Relaxed structures: InGa2Al4N7

One point defect at a time was put into InGa2Al4N7: N vacancy (site 4 of 7); Al vacancy (site 3 of 4); Al vacancy (site 4 of 4). The perfect cell has 42 atoms. Its lattice was held, and the atoms relaxed.

A neutral N vacancy (site 4 of 7) in InGa2Al4N7 (R3m), 42-atom cell, spin-polarized, relaxed in r2SCAN:
41
Lattice="4.7589 2.7476 0 0 5.4951 0 0 -1.8317 18.281" pbc="T T T"
N 1.587 2.755 1.858
N 4.758 2.755 1.858
N 3.173 5.505 1.862
Ga 1.582 0.925 2.529
Ga 0.004 3.672 2.529
Ga 3.173 3.674 2.525
N 1.578 0.938 4.475
N 0.008 3.685 4.475
N 3.173 3.684 4.467
Al 3.173 1.848 5.054
Al 1.598 4.606 5.078
Al 4.747 4.606 5.078
N 3.173 1.843 6.89
N 1.626 4.624 6.938
N 4.719 4.624 6.938
In 1.592 2.766 7.838
In 4.753 2.766 7.838
In 3.173 5.561 8.014
N 1.601 2.727 10.071
N 4.745 2.727 10.071
Al 1.534 0.912 10.656
Al 3.173 3.611 10.712
Al 0.052 3.66 10.656
N 1.59 0.896 12.543
N 4.756 6.391 12.543
N 3.173 3.621 12.588
Al 3.173 1.798 13.179
Al 1.591 4.559 13.165
Al 4.754 4.559 13.165
N 0.002 1.817 15.046
N 1.584 4.564 15.046
N 3.173 1.809 15.055
Al 1.587 2.733 15.664
Al 4.758 2.733 15.664
Al 3.173 5.477 15.667
N 0 -0.005 17.534
N 1.587 2.743 17.534
N 3.173 5.488 17.535
Ga 1.586 0.911 18.209
Ga 0 3.659 18.209
Ga 3.173 3.659 18.213

A neutral N vacancy (site 4 of 7) in InGa2Al4N7 (R3m), 42-atom cell, spin-polarized, relaxed in PBEsol:
41
Lattice="4.7632 2.75 0 0 5.5001 0 0 -1.8334 18.2806" pbc="T T T"
N 0 0.001 1.865
N 1.588 2.751 1.865
N 3.175 5.501 1.872
Ga 1.585 0.919 2.538
Ga 0.003 3.669 2.538
Ga 3.175 3.665 2.538
N 1.579 0.923 4.489
N 0.008 3.673 4.489
N 3.175 3.66 4.488
Al 3.175 1.819 5.089
Al 1.602 4.594 5.091
Al 4.748 4.594 5.091
N 3.175 1.778 6.949
N 1.64 4.616 6.954
N 4.711 4.616 6.954
In 1.588 2.752 7.839
In 4.762 2.752 7.839
In 3.175 5.507 8.088
N 1.591 2.747 10.045
N 4.76 2.747 10.045
Al 1.527 0.947 10.642
Al 3.175 3.6 10.648
Al 0.061 3.697 10.642
N 1.59 0.914 12.533
N 3.175 3.665 12.538
N 4.761 6.414 12.533
Al 3.175 1.825 13.149
Al 1.592 4.584 13.147
Al 4.759 4.584 13.147
N 0.001 1.832 15.036
N 3.175 1.832 15.037
N 1.587 4.582 15.036
Al 0 -0.001 15.655
Al 1.588 2.749 15.655
Al 3.175 5.498 15.655
N 1.588 2.75 17.534
N 4.763 2.75 17.534
N 3.175 5.499 17.535
Ga 1.588 0.916 18.21
Ga 0 3.666 18.21
Ga 3.175 3.666 18.214

A neutral N vacancy (site 4 of 7) in InGa2Al4N7 (R3m), 42-atom cell, spin-polarized, relaxed in r2SCAN+D3(BJ)-ATM:
41
Lattice="4.7508 2.7429 0 0 5.4858 0 0 -1.8286 18.2335" pbc="T T T"
N 1.584 2.75 1.854
N 4.75 2.75 1.854
N 3.167 5.496 1.858
Ga 1.58 0.924 2.523
Ga 0.004 3.667 2.523
Ga 3.167 3.668 2.519
N 1.575 0.937 4.465
N 0.009 3.68 4.465
N 3.167 3.679 4.457
Al 3.167 1.846 5.041
Al 1.596 4.599 5.066
Al 4.739 4.599 5.066
N 3.167 1.838 6.874
N 1.626 4.619 6.922
N 4.708 4.619 6.922
In 1.589 2.762 7.819
In 4.745 2.762 7.819
In 3.167 5.553 8.001
N 1.599 2.723 10.043
N 4.736 2.723 10.043
Al 1.536 0.908 10.624
Al 0.048 3.65 10.624
Al 3.167 3.608 10.683
N 1.588 0.893 12.509
N 4.747 6.378 12.509
N 3.167 3.613 12.556
Al 3.167 1.793 13.143
Al 1.588 4.55 13.129
Al 4.746 4.55 13.129
N 0.002 1.813 15.006
N 3.167 1.805 15.016
N 1.581 4.556 15.006
Al 1.584 2.727 15.622
Al 4.75 2.727 15.622
Al 3.167 5.467 15.625
N 1.584 2.738 17.488
N 4.75 2.738 17.488
N 3.167 5.478 17.49
Ga 1.584 0.91 18.161
Ga 0 3.653 18.161
Ga 3.167 3.653 18.165

A neutral Al vacancy (site 3 of 4) in InGa2Al4N7 (R3m), 42-atom cell, spin-polarized, relaxed in r2SCAN:
41
Lattice="4.7589 2.7476 0 0 5.4951 0 0 -1.8317 18.281" pbc="T T T"
N 0 0.001 1.864
N 1.587 2.748 1.863
N 3.172 5.495 1.863
Ga 1.587 0.916 2.523
Ga 0 3.663 2.52
Ga 3.172 3.664 2.523
N 1.587 0.916 4.473
N 0 3.663 4.468
N 3.172 3.663 4.473
Al 0 1.833 5.059
Al 3.175 1.831 5.059
Al 1.584 4.578 5.059
N 0 1.835 6.915
N 3.179 1.829 6.915
N 1.58 4.576 6.915
In 0 -0.003 7.898
In 1.585 2.747 7.892
In 3.174 5.495 7.892
N 0 0.307 9.97
N 1.864 2.588 9.966
N 2.895 5.335 9.966
Al 1.581 0.914 10.693
Al 3.178 3.662 10.693
N 1.586 0.918 12.572
N 3.173 3.665 12.572
N 0 3.665 12.79
Al 0 1.802 13.173
Al 3.145 1.849 13.172
Al 1.614 4.597 13.172
N 0 1.827 15.069
N 3.167 1.836 15.069
N 1.591 4.584 15.069
Al 0 -0.003 15.668
Al 1.582 2.751 15.669
Al 3.177 5.499 15.669
N 0 0 17.544
N 1.586 2.749 17.544
N 3.173 5.496 17.544
Ga 1.587 0.916 18.208
Ga 0 3.664 18.211
Ga 3.172 3.664 18.208

A neutral Al vacancy (site 3 of 4) in InGa2Al4N7 (R3m), 42-atom cell, spin-polarized, relaxed in PBEsol:
41
Lattice="4.7632 2.75 0 0 5.5001 0 0 -1.8334 18.2806" pbc="T T T"
N 0 0.001 1.865
N 1.588 2.75 1.864
N 3.175 5.5 1.864
Ga 1.588 0.917 2.518
Ga 0 3.666 2.514
Ga 3.175 3.667 2.518
N 1.588 0.916 4.473
N 0 3.666 4.466
N 3.175 3.666 4.473
Al 0 1.835 5.054
Al 3.178 1.831 5.054
Al 1.586 4.581 5.054
N 0 1.84 6.919
N 3.183 1.828 6.919
N 1.581 4.578 6.919
In 0 -0.002 7.912
In 1.587 2.749 7.911
In 3.176 5.499 7.911
N 0 0.313 9.963
N 1.861 2.593 9.962
N 2.902 5.343 9.962
Al 1.587 0.917 10.693
Al 3.176 3.667 10.693
N 1.588 0.918 12.574
N 3.175 3.668 12.574
N 0 3.668 12.785
Al 0 1.815 13.166
Al 3.158 1.844 13.166
Al 1.605 4.594 13.166
N 0 1.827 15.074
N 3.17 1.838 15.074
N 1.594 4.588 15.074
Al 0 -0.005 15.663
Al 1.582 2.754 15.663
Al 3.181 5.504 15.663
N 0 0 17.548
N 1.587 2.75 17.548
N 3.176 5.5 17.548
Ga 1.588 0.917 18.203
Ga 0 3.667 18.206
Ga 3.175 3.667 18.203

A neutral Al vacancy (site 3 of 4) in InGa2Al4N7 (R3m), 42-atom cell, spin-polarized, relaxed in r2SCAN+D3(BJ)-ATM:
41
Lattice="4.7508 2.7429 0 0 5.4858 0 0 -1.8286 18.2335" pbc="T T T"
N 0 0.001 1.859
N 1.584 2.743 1.858
N 3.167 5.486 1.858
Ga 1.584 0.915 2.515
Ga 0 3.657 2.512
Ga 3.167 3.658 2.515
N 1.584 0.914 4.462
N 0 3.656 4.457
N 3.167 3.657 4.462
Al 0 1.829 5.045
Al 3.169 1.828 5.045
Al 1.582 4.57 5.045
N 0 1.83 6.897
N 3.173 1.826 6.898
N 1.578 4.569 6.898
In 0 -0.004 7.883
In 1.581 2.743 7.874
In 3.17 5.486 7.874
N 1.854 2.587 9.944
N 2.897 5.33 9.944
N 0 0.295 9.951
Al 1.577 0.912 10.667
Al 3.174 3.655 10.667
N 1.584 0.917 12.541
N 3.167 3.66 12.541
N 0 3.659 12.749
Al 0 1.8 13.137
Al 3.141 1.846 13.136
Al 1.61 4.589 13.136
N 0 1.825 15.029
N 3.163 1.833 15.029
N 1.588 4.576 15.029
Al 0 -0.003 15.626
Al 1.58 2.747 15.626
Al 3.171 5.49 15.626
N 0 0.001 17.498
N 1.583 2.744 17.498
N 3.168 5.487 17.498
Ga 1.584 0.915 18.159
Ga 0 3.658 18.162
Ga 3.167 3.658 18.159

A neutral Al vacancy (site 4 of 4) in InGa2Al4N7 (R3m), 42-atom cell, spin-polarized, relaxed in r2SCAN:
41
Lattice="4.7589 2.7476 0 0 5.4951 0 0 -1.8317 18.281" pbc="T T T"
N 0.011 -0.007 1.848
N 1.586 2.759 1.848
N 3.162 5.489 1.848
Ga 1.586 0.916 2.501
Ga 3.174 3.663 2.501
Ga 4.758 6.41 2.501
N 1.586 1.234 4.387
N 3.448 3.504 4.387
N 4.483 6.252 4.387
Al 0 1.832 5.166
Al 3.173 1.832 5.166
N 1.586 4.58 6.892
N 0 1.832 6.994
N 3.173 1.832 6.994
In 0.039 -0.022 7.916
In 1.586 2.793 7.915
In 3.134 5.473 7.916
N 1.586 2.744 10.101
N 4.756 2.75 10.102
N 3.176 5.497 10.102
Al 1.586 0.916 10.672
Al 0.001 3.664 10.672
Al 3.172 3.664 10.672
N 1.586 0.916 12.565
N 0.001 3.664 12.565
N 3.172 3.664 12.565
Al 0 1.832 13.164
Al 3.173 1.832 13.164
Al 1.586 4.58 13.165
N 3.173 1.831 15.056
N 1.586 4.58 15.056
N 4.758 4.579 15.056
Al 1.586 2.747 15.648
Al 0 0 15.652
Al 3.173 5.495 15.652
N 0 0 17.534
N 1.586 2.747 17.527
N 3.173 5.495 17.534
Ga 1.586 0.918 18.188
Ga 0.003 3.662 18.188
Ga 3.17 3.662 18.188

A neutral Al vacancy (site 4 of 4) in InGa2Al4N7 (R3m), 42-atom cell, spin-polarized, relaxed in PBEsol:
41
Lattice="4.7632 2.75 0 0 5.5001 0 0 -1.8334 18.2806" pbc="T T T"
N 0.014 -0.008 1.848
N 1.588 2.767 1.847
N 3.161 5.492 1.848
Ga 1.588 0.921 2.514
Ga 3.178 3.665 2.515
Ga 4.76 6.415 2.515
N 1.588 1.235 4.387
N 3.447 3.509 4.389
N 4.491 6.259 4.389
Al 3.176 1.833 5.142
Al 4.763 4.583 5.142
N 1.588 4.584 6.869
N 0 1.833 7.003
N 3.176 1.833 7.003
In 0.045 -0.026 7.921
In 1.588 2.802 7.92
In 3.13 5.474 7.921
N 1.588 2.746 10.093
N 4.76 2.752 10.094
N 3.179 5.502 10.094
Al 1.588 0.916 10.668
Al 0.001 3.667 10.668
Al 3.175 3.667 10.668
N 1.588 0.916 12.561
N 0.001 3.667 12.561
N 3.175 3.667 12.561
Al 3.176 1.833 13.164
Al 1.588 4.584 13.165
Al 4.763 4.583 13.164
N 3.176 1.833 15.054
N 1.588 4.584 15.055
N 4.762 4.583 15.054
Al 0 0 15.656
Al 1.588 2.75 15.651
Al 3.176 5.5 15.656
N 0 0 17.538
N 1.588 2.75 17.528
N 3.176 5.5 17.538
Ga 1.588 0.92 18.193
Ga 0.003 3.665 18.194
Ga 3.172 3.665 18.194

A neutral Al vacancy (site 4 of 4) in InGa2Al4N7 (R3m), 42-atom cell, spin-polarized, relaxed in r2SCAN+D3(BJ)-ATM:
41
Lattice="4.7508 2.7429 0 0 5.4858 0 0 -1.8286 18.2335" pbc="T T T"
N 0.01 -0.006 1.845
N 1.584 2.754 1.845
N 3.157 5.48 1.845
Ga 1.584 0.914 2.497
Ga 0 3.657 2.497
Ga 3.167 3.657 2.497
N 1.584 1.228 4.38
N 3.439 3.5 4.38
N 4.479 6.243 4.38
Al 0 1.829 5.157
Al 3.167 1.829 5.157
N 1.584 4.571 6.853
N 0 1.828 6.98
N 3.167 1.828 6.98
In 0.043 -0.025 7.893
In 1.584 2.793 7.893
In 3.124 5.461 7.893
N 1.584 2.741 10.073
N 4.748 2.745 10.074
N 3.17 5.488 10.074
Al 1.584 0.914 10.642
Al 0 3.658 10.642
Al 3.167 3.658 10.642
N 1.584 0.914 12.532
N 0 3.657 12.532
N 3.167 3.657 12.532
Al 0 1.828 13.129
Al 3.168 1.828 13.129
Al 1.584 4.572 13.129
N 3.168 1.828 15.017
N 1.584 4.572 15.017
N 4.75 4.571 15.017
Al 0 0 15.611
Al 1.584 2.743 15.607
Al 3.167 5.486 15.611
N 0 0 17.489
N 1.584 2.743 17.482
N 3.167 5.486 17.489
Ga 1.584 0.917 18.141
Ga 0.002 3.656 18.141
Ga 3.165 3.656 18.141
